Relaxed structures: ZnF2

The crystal structure of ZnF2 was changed from rutile to Pbcn or fluorite. The composition was held, and the atoms and the lattice relaxed within each structure's symmetry.

ZnF2 (P42/mnm), relaxed in revPBE (GPAW):
{"group": "P4_2/mnm", "cell": {"a": 4.87, "c": 3.193}, "sites": [["F", "4f", 0.1949, 0.8051, 0.5], ["Zn", "2a", 0, 0, 0]]}

ZnF2 (P42/mnm), relaxed in revPBE+D3(BJ) (CP2K):
{"group": "P4_2/mnm", "cell": {"a": 4.77, "c": 3.202}, "sites": [["F", "4f", 0.1978, 0.8022, 0.5], ["Zn", "2a", 0, 0, 0]]}

ZnF2 (Pbcn), relaxed in r2SCAN (VASP):
{"group": "Pbcn", "cell": {"a": 4.687, "b": 5.661, "c": 5.151}, "sites": [["F", "8d", 0.2315, 0.1118, 0.4196], ["Zn", "4c", 0, 0.1622, 0.75]]}

ZnF2 (Pbcn), relaxed in PBE (Quantum ESPRESSO):
{"group": "Pbcn", "cell": {"a": 4.754, "b": 5.766, "c": 5.22}, "sites": [["F", "8d", 0.2296, 0.1135, 0.4197], ["Zn", "4c", 0, 0.1623, 0.75]]}

ZnF2 (Pbcn), relaxed in revPBE (GPAW):
{"group": "Pbcn", "cell": {"a": 4.813, "b": 5.85, "c": 5.288}, "sites": [["F", "8d", 0.2284, 0.116, 0.4188], ["Zn", "4c", 0, 0.1592, 0.75]]}

ZnF2 (Pbcn), relaxed in revPBE+D3(BJ) (CP2K):
{"group": "Pbcn", "cell": {"a": 4.751, "b": 5.767, "c": 5.229}, "sites": [["F", "8d", 0.231, 0.1092, 0.4178], ["Zn", "4c", 0, 0.1659, 0.75]]}

ZnF2 (Fm-3m), unstable to distortion according to a learned potential, relaxed in r2SCAN (VASP):
{"group": "Fm-3m", "cell": {"a": 4.993}, "sites": [["F", "8c", 0.25, 0.25, 0.25], ["Zn", "4a", 0, 0, 0]]}

ZnF2 (Fm-3m), unstable to distortion according to a learned potential, relaxed in revPBE (GPAW):
{"group": "Fm-3m", "cell": {"a": 5.129}, "sites": [["F", "8c", 0.25, 0.25, 0.25], ["Zn", "4a", 0, 0, 0]]}

ZnF2 (Fm-3m), unstable to distortion according to a learned potential, relaxed in revPBE+D3(BJ) (CP2K):
{"group": "Fm-3m", "cell": {"a": 5.074}, "sites": [["F", "8c", 0.25, 0.25, 0.25], ["Zn", "4a", 0, 0, 0]]}
